Relaxed structures: CuSe2Cl

Sheets with different numbers of (001) layers were taken from layered CuSe2Cl, stacked as in the bulk. Each sheet stands free in vacuum, and its atoms and in-plane lattice relaxed.

CuSe2Cl (P21/c), relaxed in r2SCAN+D3(BJ):
{"group": "P2_1/c", "cell": {"a": 7.676, "b": 4.812, "c": 11.318, "beta": 116.89}, "sites": [["Cl", "4e", 0.095, 0.5807, 0.387], ["Cu", "4e", 0.1768, 0.6683, 0.7474], ["Se", "4e", 0.295, 0.0015, 0.6496], ["Se", "4e", 0.4231, 0.1687, 0.3456]]}

CuSe2Cl (P21/c), relaxed in rVV10:
{"group": "P2_1/c", "cell": {"a": 7.792, "b": 4.934, "c": 11.407, "beta": 117.7}, "sites": [["Cl", "4e", 0.0998, 0.5706, 0.3891], ["Cu", "4e", 0.1762, 0.6761, 0.7466], ["Se", "4e", 0.2907, 0.0067, 0.6458], ["Se", "4e", 0.4245, 0.1601, 0.3482]]}

CuSe2Cl (P21/c), relaxed in r2SCAN+D3(BJ)-ATM:
{"group": "P2_1/c", "cell": {"a": 7.684, "b": 4.829, "c": 11.38, "beta": 116.76}, "sites": [["Cl", "4e", 0.094, 0.5814, 0.386], ["Cu", "4e", 0.1768, 0.6679, 0.7475], ["Se", "4e", 0.2957, 0, 0.6504], ["Se", "4e", 0.4228, 0.1681, 0.3449]]}

A sheet of CuSe2Cl (P21/c), 1 layer, relaxed in r2SCAN+D3(BJ):
8
Lattice="4.8477 0 0 0 7.5872 0 0 0 15.8101" pbc="T T F"
Cl 4.487 1.291 6.473
Se 1.678 4.018 6.918
Se 2.448 6.151 6.918
Cu 3.275 2.596 7.905
Cu 0.851 7.573 7.905
Se 0.024 4.018 8.892
Se 4.102 6.151 8.892
Cl 2.063 1.291 9.337

A sheet of CuSe2Cl (P21/c), 1 layer, relaxed in rVV10:
8
Lattice="4.9643 0 0 0 7.6739 0 0 0 15.8101" pbc="T T F"
Cl 4.595 1.305 6.449
Se 1.723 4.055 6.887
Se 2.502 6.23 6.887
Cu 3.354 2.621 7.905
Cu 0.871 7.664 7.905
Se 0.02 4.055 8.923
Se 4.205 6.23 8.923
Cl 2.112 1.306 9.361

A sheet of CuSe2Cl (P21/c), 1 layer, relaxed in r2SCAN+D3(BJ)-ATM:
8
Lattice="4.8532 0 0 0 7.5916 0 0 0 15.8101" pbc="T T F"
Cl 4.492 1.291 6.477
Se 1.681 4.021 6.92
Se 2.45 6.154 6.92
Cu 3.278 2.599 7.905
Cu 0.852 7.575 7.905
Se 0.023 4.021 8.891
Se 4.107 6.154 8.891
Cl 2.065 1.291 9.333

A sheet of CuSe2Cl (P21/c), 2 layers, relaxed in r2SCAN+D3(BJ):
16
Lattice="4.8286 0.0195 0 0.0317 7.6286 0 0 0 20.8602" pbc="T T F"
Cl 4.441 1.34 6.453
Se 1.641 4.066 6.931
Se 2.437 6.196 6.893
Cu 3.269 2.66 7.899
Cu 0.827 7.608 7.87
Se 0.025 4.064 8.898
Se 4.063 6.225 8.88
Cl 2.035 1.304 9.274
Cl 2.816 3.906 11.586
Se 4.825 1.147 11.962
Se 0.819 6.615 11.98
Cu 1.582 2.551 12.961
Cu 4.055 5.231 12.991
Se 3.209 1.145 13.929
Se 2.445 6.643 13.967
Cl 0.409 3.871 14.407

A sheet of CuSe2Cl (P21/c), 2 layers, relaxed in rVV10:
16
Lattice="4.9403 0.0151 0 0.0249 7.7321 0 0 0 20.8602" pbc="T T F"
Cl 4.579 1.341 6.423
Se 1.706 4.091 6.901
Se 2.518 6.264 6.854
Cu 0.877 7.692 7.844
Cu 3.368 2.671 7.885
Se 0.042 4.092 8.931
Se 4.192 6.299 8.912
Cl 2.118 1.294 9.294
Cl 2.839 3.983 11.566
Se 4.915 1.184 11.929
Se 0.79 6.71 11.949
Cu 1.589 2.606 12.975
Cu 4.105 5.316 13.016
Se 3.251 1.186 13.959
Se 2.465 6.745 14.007
Cl 0.378 3.936 14.437

A sheet of CuSe2Cl (P21/c), 2 layers, relaxed in r2SCAN+D3(BJ)-ATM:
16
Lattice="4.8405 0.0184 0 0.0299 7.6362 0 0 0 20.8602" pbc="T T F"
Cl 4.45 1.344 6.449
Se 1.645 4.074 6.922
Se 2.437 6.205 6.884
Cu 3.272 2.667 7.889
Cu 0.827 7.618 7.86
Se 0.019 4.073 8.886
Se 4.073 6.232 8.868
Cl 2.037 1.309 9.262
Cl 2.823 3.906 11.598
Se 4.842 1.142 11.975
Se 0.818 6.619 11.992
Cu 1.589 2.547 12.971
Cu 4.064 5.232 13
Se 3.216 1.14 13.938
Se 2.454 6.646 13.976
Cl 0.411 3.87 14.412

A sheet of CuSe2Cl (P21/c), 3 layers, relaxed in r2SCAN+D3(BJ):
24
Lattice="4.8221 0 0 0 7.6449 0 0 0 25.9103" pbc="T T F"
Cl 4.439 1.344 6.457
Se 1.627 4.088 6.922
Se 2.424 6.219 6.883
Cu 3.251 2.675 7.884
Cu 0.817 7.637 7.854
Se 0.013 4.096 8.89
Se 4.048 6.238 8.872
Cl 2.037 1.317 9.27
Cl 2.803 3.928 11.565
Se 4.821 1.138 11.941
Se 0.818 6.645 11.991
Cu 1.604 2.542 12.931
Cu 4.015 5.261 12.979
Se 3.229 1.158 13.92
Se 2.41 6.666 13.969
Cl 0.392 3.875 14.345
Cl 4.448 6.486 16.64
Se 1.637 1.566 17.038
Se 2.424 3.708 17.021
Cu 0.84 5.129 18.026
Cu 3.228 0.166 18.056
Se 0.013 1.584 19.027
Se 4.038 3.715 18.988
Cl 2.028 6.459 19.454

A sheet of CuSe2Cl (P21/c), 3 layers, relaxed in rVV10:
24
Lattice="4.9292 0 0 0 7.7535 0 0 0 25.9103" pbc="T T F"
Cl 4.553 1.388 6.411
Se 2.484 6.33 6.832
Se 1.671 4.156 6.877
Cu 0.845 0.011 7.817
Cu 3.33 2.728 7.856
Se 0.013 4.164 8.909
Se 4.154 6.356 8.892
Cl 2.098 1.345 9.274
Cl 2.835 3.999 11.538
Se 4.916 1.161 11.904
Se 0.817 6.727 11.957
Cu 1.623 2.579 12.924
Cu 4.087 5.335 12.986
Se 3.282 1.187 13.953
Se 2.451 6.754 14.006
Cl 0.37 3.916 14.372
Cl 4.562 6.57 16.637
Se 1.69 1.558 17.018
Se 2.478 3.75 17.001
Cu 3.309 0.15 18.093
Cu 0.866 5.186 18.054
Se 4.136 3.758 19.033
Se 0.02 1.585 19.079
Cl 2.088 6.526 19.5

A sheet of CuSe2Cl (P21/c), 3 layers, relaxed in r2SCAN+D3(BJ)-ATM:
24
Lattice="4.8393 0 0 0 7.6537 0 0 0 25.9103" pbc="T T F"
Cl 4.457 1.344 6.449
Se 1.638 4.092 6.908
Se 2.43 6.224 6.869
Cu 0.822 7.643 7.839
Cu 3.262 2.678 7.87
Se 0.01 4.1 8.872
Se 4.068 6.242 8.853
Cl 2.045 1.318 9.252
Cl 2.812 3.932 11.568
Se 0.001 1.137 11.943
Se 0.814 6.654 11.993
Cu 1.606 2.545 12.93
Cu 4.026 5.268 12.98
Se 3.233 1.159 13.917
Se 2.421 6.675 13.967
Cl 0.392 3.88 14.342
Cl 4.464 6.495 16.658
Se 2.43 3.712 17.039
Se 1.648 1.571 17.057
Cu 0.843 5.134 18.04
Cu 3.242 0.169 18.071
Se 0.011 1.589 19.041
Se 4.057 3.72 19.002
Cl 2.037 6.468 19.461

A sheet of CuSe2Cl (P21/c), 5 layers, relaxed in r2SCAN+D3(BJ):
40
Lattice="4.8165 0 0 0 7.6551 0 0 0 36.0105" pbc="T T F"
Cl 4.437 1.359 6.446
Se 1.628 4.107 6.909
Se 2.425 6.239 6.869
Cu 0.82 0.004 7.841
Cu 3.25 2.692 7.872
Se 0.016 4.115 8.878
Se 4.046 6.258 8.86
Cl 2.037 1.333 9.257
Cl 2.797 3.96 11.552
Se 4.811 1.166 11.929
Se 0.814 6.684 11.978
Cu 1.599 2.571 12.918
Cu 4.005 5.298 12.966
Se 3.222 1.187 13.909
Se 2.402 6.704 13.957
Cl 0.389 3.91 14.33
Cl 4.425 6.537 16.617
Se 1.592 1.605 17.039
Se 2.412 3.743 16.992
Cu 3.216 0.221 18.029
Cu 0.808 5.147 17.982
Se 0.004 1.625 19.019
Se 4 3.763 18.971
Cl 2.017 6.486 19.393
Cl 2.797 1.458 21.681
Se 0.814 4.18 22.102
Se 4.811 6.319 22.053
Cu 1.597 0.069 23.045
Cu 4.007 2.796 23.093
Se 3.222 6.339 24.032
Se 2.403 4.201 24.082
Cl 0.389 1.407 24.458
Cl 4.445 4.035 26.753
Se 2.424 1.252 27.132
Se 1.638 6.765 27.151
Cu 0.842 2.676 28.138
Cu 3.228 5.364 28.169
Se 4.036 1.261 29.101
Se 0.016 6.784 29.141
Cl 2.029 4.009 29.565

A sheet of CuSe2Cl (P21/c), 5 layers, relaxed in rVV10:
40
Lattice="4.9347 0 0 0 7.7715 0 0 0 36.0105" pbc="T T F"
Cl 4.556 1.411 6.433
Se 2.482 6.361 6.847
Se 1.672 4.186 6.895
Cu 0.844 0.027 7.833
Cu 3.332 2.756 7.872
Se 0.009 4.195 8.923
Se 4.158 6.388 8.904
Cl 2.099 1.367 9.283
Cl 2.825 4.043 11.539
Se 4.911 1.194 11.899
Se 0.803 6.779 11.957
Cu 1.611 2.616 12.916
Cu 4.077 5.385 12.983
Se 3.27 1.223 13.943
Se 2.443 6.807 14.001
Cl 0.36 3.959 14.358
Cl 4.591 6.652 16.596
Se 1.683 1.617 17.013
Se 2.509 3.804 16.953
Cu 3.342 0.224 18.04
Cu 0.875 5.226 17.97
Se 4.151 3.833 18.997
Se 0.041 1.646 19.057
Cl 2.124 6.569 19.414
Cl 2.827 1.491 21.652
Se 4.911 6.414 22.009
Se 0.803 4.227 22.067
Cu 1.61 0.065 23.027
Cu 4.079 2.834 23.094
Se 2.444 4.255 24.111
Se 3.271 6.442 24.053
Cl 0.357 1.407 24.472
Cl 4.566 4.083 26.727
Se 2.476 1.254 27.088
Se 1.691 6.833 27.106
Cu 0.865 2.693 28.138
Cu 3.311 5.423 28.178
Se 4.14 1.263 29.116
Se 0.015 6.86 29.163
Cl 2.088 4.039 29.578

A sheet of CuSe2Cl (P21/c), 5 layers, relaxed in r2SCAN+D3(BJ)-ATM:
40
Lattice="4.8385 0 0 0 7.666 0 0 0 36.0105" pbc="T T F"
Cl 4.459 1.363 6.436
Se 1.641 4.116 6.892
Se 2.432 6.248 6.852
Cu 0.826 0.004 7.823
Cu 3.265 2.7 7.854
Se 4.071 6.267 8.836
Se 0.013 4.125 8.855
Cl 2.047 1.337 9.233
Cl 2.807 3.967 11.548
Se 4.835 1.167 11.922
Se 0.808 6.695 11.973
Cu 1.602 2.575 12.908
Cu 4.019 5.308 12.958
Se 3.227 1.189 13.896
Se 2.415 6.716 13.946
Cl 0.388 3.916 14.316
Cl 4.449 6.546 16.622
Se 1.609 1.608 17.043
Se 2.422 3.746 16.994
Cu 3.235 0.222 18.03
Cu 0.816 5.154 17.981
Se 0.003 1.629 19.017
Se 4.029 3.767 18.968
Cl 2.03 6.495 19.388
Cl 2.807 1.459 21.695
Se 0.808 4.187 22.114
Se 4.834 6.325 22.064
Cu 1.6 0.068 23.053
Cu 4.021 2.8 23.102
Se 3.227 6.346 24.037
Se 2.416 4.208 24.088
Cl 0.388 1.409 24.462
Cl 4.466 4.039 26.777
Se 2.432 1.251 27.155
Se 1.652 6.775 27.175
Cu 0.846 2.675 28.156
Cu 3.245 5.371 28.188
Se 4.06 1.26 29.119
Se 0.013 6.793 29.158
Cl 2.04 4.013 29.575
